Relaxed structures: Li2TaSbO6

In Li2TaSbO6, every Ta atom was replaced by V or Bi. Each began in the structure of Li2TaSbO6, and the atoms and the lattice relaxed within its symmetry.

Li2BiSbO6 (P4/m), held on the lattice of Li2TaSbO6, relaxed in PBE (VASP):
{"group": "P4/m", "cell": {"a": 5.41, "c": 3.942}, "sites": [["Bi", "1a", 0, 0, 0], ["Li", "2f", 0, 0.5, 0.5], ["O", "1b", 0, 0, 0.5], ["O", "1d", 0.5, 0.5, 0.5], ["O", "4j", 0.1691, 0.3472, 0], ["Sb", "1c", 0.5, 0.5, 0]]}
